Relaxed structures: GaAl3N4

Biaxial strain was applied to GaAl3N4 in the (110) plane. Positive strain is tensile. Indices refer to the conventional cell of the ordered crystal (P-4m2). On the cubic axes of the simpler crystal in which Al and Ga aren't told apart, (110) is of the type {100}. The atoms and the rest of the lattice relaxed, so that the only stress is the imposed one.

GaAl3N4 (P-4m2), relaxed in PBEsol+D3(BJ) (GPAW):
{"group": "P-4m2", "cell": {"a": 3.12, "c": 8.795}, "sites": [["Al", "1a", 0, 0, 0], ["Al", "2f", 0.5, 0.5, 0.2447], ["Ga", "1d", 0, 0, 0.5], ["N", "2g", 0, 0.5, 0.3652], ["N", "2g", 0, 0.5, 0.8775]]}

GaAl3N4 (P-4m2), relaxed in BLYP (SIESTA):
{"group": "P-4m2", "cell": {"a": 3.176, "c": 8.953}, "sites": [["Al", "1a", 0, 0, 0], ["Al", "2f", 0.5, 0.5, 0.2454], ["Ga", "1d", 0, 0, 0.5], ["N", "2g", 0, 0.5, 0.366], ["N", "2g", 0, 0.5, 0.8772]]}

GaAl3N4 (P-4m2), -1.2% biaxial strain in the (110) plane, relaxed in r2SCAN (VASP):
{"group": "C222", "cell": {"a": 4.352, "b": 4.459, "c": 8.682}, "sites": [["Al", "2a", 0, 0, 0], ["Al", "4j", 0, 0.5, 0.2458], ["Ga", "2d", 0, 0, 0.5], ["N", "4k", 0.25, 0.25, 0.123], ["N", "4k", 0.25, 0.25, 0.6329]]}

GaAl3N4 (P-4m2), -1.2% biaxial strain in the (110) plane, relaxed in PBEsol (VASP):
{"group": "C222", "cell": {"a": 4.359, "b": 4.468, "c": 8.69}, "sites": [["Al", "2a", 0, 0, 0], ["Al", "4j", 0, 0.5, 0.2463], ["Ga", "2d", 0, 0, 0.5], ["N", "4k", 0.25, 0.25, 0.1233], ["N", "4k", 0.25, 0.25, 0.6319]]}

GaAl3N4 (P-4m2), -2.4% biaxial strain in the (110) plane, relaxed in r2SCAN (VASP):
{"group": "C222", "cell": {"a": 4.3, "b": 4.511, "c": 8.576}, "sites": [["Al", "2a", 0, 0, 0], ["Al", "4j", 0, 0.5, 0.2457], ["Ga", "2d", 0, 0, 0.5], ["N", "4k", 0.25, 0.25, 0.123], ["N", "4k", 0.25, 0.25, 0.6331]]}

GaAl3N4 (P-4m2), -2.4% biaxial strain in the (110) plane, relaxed in PBEsol (VASP):
{"group": "C222", "cell": {"a": 4.306, "b": 4.521, "c": 8.584}, "sites": [["Al", "2a", 0, 0, 0], ["Al", "4j", 0, 0.5, 0.2462], ["Ga", "2d", 0, 0, 0.5], ["N", "4k", 0.25, 0.25, 0.1232], ["N", "4k", 0.25, 0.25, 0.632]]}

GaAl3N4 (P-4m2), -3.6% biaxial strain in the (110) plane, relaxed in r2SCAN (VASP):
{"group": "C222", "cell": {"a": 4.247, "b": 4.56, "c": 8.471}, "sites": [["Al", "2a", 0, 0, 0], ["Al", "4j", 0, 0.5, 0.2456], ["Ga", "2d", 0, 0, 0.5], ["N", "4k", 0.25, 0.25, 0.1229], ["N", "4k", 0.25, 0.25, 0.6332]]}

GaAl3N4 (P-4m2), -3.6% biaxial strain in the (110) plane, relaxed in PBEsol (VASP):
{"group": "C222", "cell": {"a": 4.253, "b": 4.572, "c": 8.479}, "sites": [["Al", "2a", 0, 0, 0], ["Al", "4j", 0, 0.5, 0.2461], ["Ga", "2d", 0, 0, 0.5], ["N", "4k", 0.25, 0.25, 0.1232], ["N", "4k", 0.25, 0.25, 0.6322]]}

GaAl3N4 (P-4m2), -3.6% biaxial strain in the (110) plane, relaxed in PBEsol+D3(BJ) (GPAW):
{"group": "C222", "cell": {"a": 4.254, "b": 4.581, "c": 8.478}, "sites": [["Al", "2a", 0, 0, 0], ["Al", "4j", 0, 0.5, 0.2441], ["Ga", "2d", 0, 0, 0.5], ["N", "4k", 0.25, 0.25, 0.1222], ["N", "4k", 0.25, 0.25, 0.6356]]}

GaAl3N4 (P-4m2), -3.6% biaxial strain in the (110) plane, relaxed in BLYP (SIESTA):
{"group": "C222", "cell": {"a": 4.33, "b": 4.637, "c": 8.631}, "sites": [["Al", "2a", 0, 0, 0], ["Al", "4j", 0, 0.5, 0.2451], ["Ga", "2d", 0, 0, 0.5], ["N", "4k", 0.25, 0.25, 0.1227], ["N", "4k", 0.25, 0.25, 0.6343]]}

GaAl3N4 (P-4m2), -3.6% biaxial strain in the (110) plane, other dimensions held, relaxed in r2SCAN (VASP):
{"group": "C222", "cell": {"a": 4.247, "b": 4.405, "c": 8.471}, "sites": [["Al", "2a", 0, 0, 0], ["Al", "4j", 0, 0.5, 0.2455], ["Ga", "2d", 0, 0, 0.5], ["N", "4k", 0.25, 0.25, 0.1229], ["N", "4k", 0.25, 0.25, 0.6331]]}

GaAl3N4 (P-4m2), -3.6% biaxial strain in the (110) plane, other dimensions held, relaxed in PBEsol (VASP):
{"group": "C222", "cell": {"a": 4.253, "b": 4.412, "c": 8.479}, "sites": [["Al", "2a", 0, 0, 0], ["Al", "4j", 0, 0.5, 0.2461], ["Ga", "2d", 0, 0, 0.5], ["N", "4k", 0.25, 0.25, 0.1232], ["N", "4k", 0.25, 0.25, 0.6321]]}
